Computed properties of WV2ReS8 (Pmm2)

This crystal was derived from WMo2ReS8 (Pmm2; itself made from MoS2 by substitution) by replacing Mo by V.

Method
We optimised the atoms and lattice with plane-wave r2SCAN+D3(BJ) in VASP, keeping the symmetry.

Computing times, on virtual CPUs of a shared Intel Xeon server
Method | k-points | One run
r2SCAN+D3(BJ) (VASP) | 10×3×6 | not given
r2SCAN+D3(BJ) (GPAW) | 10×3×6 | 5 min on 8 CPUs
r2SCAN+rVV10 (VASP) | 10×3×6 | not given
One run is the wall time to compute the 12-atom cell from scratch, at fixed geometry with those k-points, plus any analysis of its bands, orbitals and charges, which differs between methods.

The formation energy's elemental references include the S8 molecule. The density of states is a broadened average over interpolated bands, and can be 20% or more from the value at the Fermi level itself.

Structure
data_WV2ReS8
_symmetry_space_group_name_H-M 'Pmm2'
_symmetry_Int_Tables_number 25
_cell_length_a 3.139
_cell_length_b 12.097
_cell_length_c 5.455
_cell_angle_alpha 90
_cell_angle_beta 90
_cell_angle_gamma 90
loop_
_atom_site_label
_atom_site_fract_x
_atom_site_fract_y
_atom_site_fract_z
S1 0.5 0.3752 0.8378
S2 0.5 0.1246 0.1742
S3 0 0.3761 0.3285
S4 0 0.1256 0.6607
V1 0.5 0.5 0.1657
V2 0 0 0.329
W1 0.5 0 0.838
Re1 0 0.5 0.6647

Properties
Formation energy (eV/atom): r2SCAN+D3(BJ) gives −0.990
Volume per atom (Å³): r2SCAN+D3(BJ) gives 17.26
Density of states within 0.4 eV of E_F (states/eV per atom): r2SCAN+D3(BJ) gives 0.26

It has no band gap in r2SCAN+D3(BJ), and the states at the Fermi level are mainly V d and W d.